Relaxed structures: Hf2TiSe6

A uniaxial stress strained a sheet of Hf2TiSe6 along a shortest lattice vector. Positive strain is tensile. The atoms and the rest of the lattice relaxed, so that the only stress is the imposed one.

A sheet of Hf2TiSe6, relaxed in r2SCAN (VASP):
9
Lattice="3.7075 0 0 -1.8537 9.6195 0 0 0 16.2047" pbc="T T F"
Se 0 5.336 6.529
Se 1.854 2.072 6.573
Se 1.854 8.625 6.594
Ti 1.854 0 8.102
Hf 0 3.176 8.119
Hf 1.854 6.444 8.085
Se 0 0.995 9.611
Se 0 7.547 9.631
Se 1.854 4.283 9.676

A sheet of Hf2TiSe6, relaxed in PBEsol (VASP):
9
Lattice="3.6344 0 0 -1.8172 9.439 0 0 0 16.2047" pbc="T T F"
Se 1.817 2.027 6.546
Se 0 5.232 6.503
Se 1.817 8.469 6.571
Ti 1.817 0 8.102
Hf 0 3.111 8.12
Hf 1.817 6.328 8.084
Se 0 0.97 9.634
Se 1.817 4.207 9.702
Se 0 7.412 9.659

A sheet of Hf2TiSe6, -1% uniaxial strain along a shortest lattice vector, relaxed in r2SCAN (VASP):
9
Lattice="3.6709 0 0 -1.8354 9.6389 0 0 0 16.2047" pbc="T T F"
Se 0 5.343 6.523
Se 1.835 2.071 6.565
Se 1.835 8.636 6.589
Ti 1.835 0 8.102
Hf 0 3.183 8.117
Hf 1.835 6.456 8.088
Se 0 1.003 9.615
Se 0 7.568 9.639
Se 1.835 4.296 9.681

A sheet of Hf2TiSe6, -1% uniaxial strain along a shortest lattice vector, relaxed in PBEsol (VASP):
9
Lattice="3.5981 0 0 -1.7991 9.4565 0 0 0 16.2047" pbc="T T F"
Se 1.799 2.024 6.538
Se 0 5.236 6.496
Se 1.799 8.478 6.564
Ti 1.799 0 8.102
Hf 0 3.116 8.12
Hf 1.799 6.34 8.085
Se 0 0.979 9.64
Se 1.799 4.221 9.708
Se 0 7.433 9.667

A sheet of Hf2TiSe6, +1% uniaxial strain along a shortest lattice vector, relaxed in r2SCAN (VASP):
9
Lattice="3.7451 0 0 -1.8725 9.6008 0 0 0 16.2047" pbc="T T F"
Se 0 5.331 6.535
Se 1.873 2.074 6.581
Se 1.873 8.613 6.599
Ti 1.873 0 8.102
Hf 0 3.169 8.121
Hf 1.873 6.431 8.084
Se 0 0.988 9.606
Se 0 7.527 9.624
Se 1.873 4.27 9.67

A sheet of Hf2TiSe6, +1% uniaxial strain along a shortest lattice vector, relaxed in PBEsol (VASP):
9
Lattice="3.6708 0 0 -1.8354 9.421 0 0 0 16.2047" pbc="T T F"
Se 0 5.229 6.509
Se 1.835 2.03 6.554
Se 1.835 8.459 6.577
Ti 1.835 0 8.102
Hf 0 3.106 8.121
Hf 1.835 6.315 8.084
Se 0 0.962 9.627
Se 1.835 4.192 9.696
Se 0 7.391 9.651

A sheet of Hf2TiSe6, +2% uniaxial strain along a shortest lattice vector, relaxed in r2SCAN (VASP):
9
Lattice="3.7821 0 0 -1.8911 9.5822 0 0 0 16.2047" pbc="T T F"
Se 0 5.326 6.541
Se 1.891 2.075 6.588
Se 1.891 8.602 6.604
Ti 1.891 0 8.102
Hf 0 3.163 8.122
Hf 1.891 6.419 8.083
Se 0 0.981 9.6
Se 0 7.507 9.616
Se 1.891 4.257 9.664

A sheet of Hf2TiSe6, +2% uniaxial strain along a shortest lattice vector, relaxed in PBEsol (VASP):
9
Lattice="3.7071 0 0 -1.8536 9.4024 0 0 0 16.2047" pbc="T T F"
Se 0 5.224 6.515
Se 1.854 2.032 6.561
Se 1.854 8.448 6.583
Ti 1.854 0 8.102
Hf 0 3.1 8.122
Hf 1.854 6.303 8.083
Se 0 0.954 9.622
Se 0 7.37 9.643
Se 1.854 4.178 9.69

A sheet of Hf2TiSe6, +2% uniaxial strain along a shortest lattice vector, other dimensions held, relaxed in r2SCAN (VASP):
9
Lattice="3.7821 0 0 -1.8911 9.6202 0 0 0 16.2047" pbc="T T F"
Se 0 5.345 6.544
Se 1.891 2.081 6.591
Se 1.891 8.633 6.608
Ti 1.891 0 8.102
Hf 0 3.176 8.122
Hf 1.891 6.444 8.083
Se 0 0.987 9.597
Se 0 7.539 9.613
Se 1.891 4.275 9.66

A sheet of Hf2TiSe6, +2% uniaxial strain along a shortest lattice vector, other dimensions held, relaxed in PBEsol (VASP):
9
Lattice="3.7071 0 0 -1.8536 9.439 0 0 0 16.2047" pbc="T T F"
Se 0 5.242 6.518
Se 1.854 2.038 6.565
Se 1.854 8.479 6.586
Ti 1.854 0 8.102
Hf 0 3.112 8.122
Hf 1.854 6.327 8.082
Se 0 0.96 9.618
Se 0 7.401 9.64
Se 1.854 4.196 9.687
